Crystal record: BaMnAs (P212121)

The starting structure is that of BaPtP (P213), with Pt replaced by Mn, and P replaced by As.

VASP relaxed the atoms and the lattice in PBE, with PBE PAW potentials (Mn_pv, As, Ba_sv_GW), a 520 eV cutoff, Gaussian smearing of 0.1 eV and 4×4×4 k-points along the computed cell's own vectors. The spins are collinear and spin–orbit coupling is left out, so no moment has an orbital part. An atom's moment is the part within a sphere round it, so the atoms' moments needn't add up to the cell's. In a test, such moments on V to Ni lay typically 0.2 to 0.4 μB from measured ordered moments. In a test, a search of spin orders like the one below ended with antiparallel spins for three in four known antiferromagnets, and with parallel ones for seven in eight ferromagnets.

Computing times, on virtual CPUs of a shared server
Method | k-points | Work | Runs | Total CPU time
PBE (VASP) | 4×4×4 | 1 cell of 12 atoms, relaxed | 17 | 9.7 h
A total includes any relaxation, mostly from another method's geometry, and further runs for band edges, spin states, other properties or references, whose cells and meshes can differ.

The PBE formation energy is against the pure elements, each relaxed by the same method, and has no fitted corrections. In a test on known compounds, such values lay typically 0.05 eV per atom from measured enthalpies, and over 0.18 in one case of ten. It doesn't show whether the crystal is stable against other compounds.

The crystal is orthorhombic (P212121). Its 12-atom cell in extended XYZ format, in Å:
12
Lattice="6.1954 0 0 0 7.5126 0 0 0 6.8303" pbc="T T T"
Mn 0.881 2.345 4.121
Mn 3.979 1.411 2.71
Mn 5.314 6.102 6.125
Mn 2.216 5.167 0.706
As 3.646 7.172 0.878
As 0.548 4.097 5.952
As 5.647 0.34 4.293
As 2.549 3.416 2.537
Ba 3.775 2.634 5.915
Ba 2.421 6.39 4.33
Ba 0.677 1.122 0.915
Ba 5.518 4.879 2.5

Spin moments in μB, in the same order of atoms:
PBE: 3.52 3.52 −3.52 −3.52 0.02 0.02 −0.02 −0.02 0.00 0.00 0.00 0.00

Property | Method and value
Net spin moment of the 12-atom cell | PBE gives 0.00 μB
Formation energy | PBE gives −0.484 eV/atom
Volume | PBE gives 26.49 Å³ per atom

In PBE the state given has antiparallel spins that cancel, and no gap or one of under 0.1 eV. Its spins started with sizes of 4 μB on Mn. The crystal was first relaxed from a start with parallel spins, and two other patterns of signs were then tried at that geometry. The lower lay 124 meV per atom of Mn below the first state, so it was relaxed in its turn and is the one given. The first had parallel spins, with a net moment of 15.99 μB for this cell. An order that wasn't tried may lie lower. The relaxation kept the symmetry of the atoms and their starting spins. Any distortions of under 0.02 Å were then averaged out. The crystal started in the space group P213 and ended in P212121. That change may belong to this one state at 0 K, and need not be seen in a sample.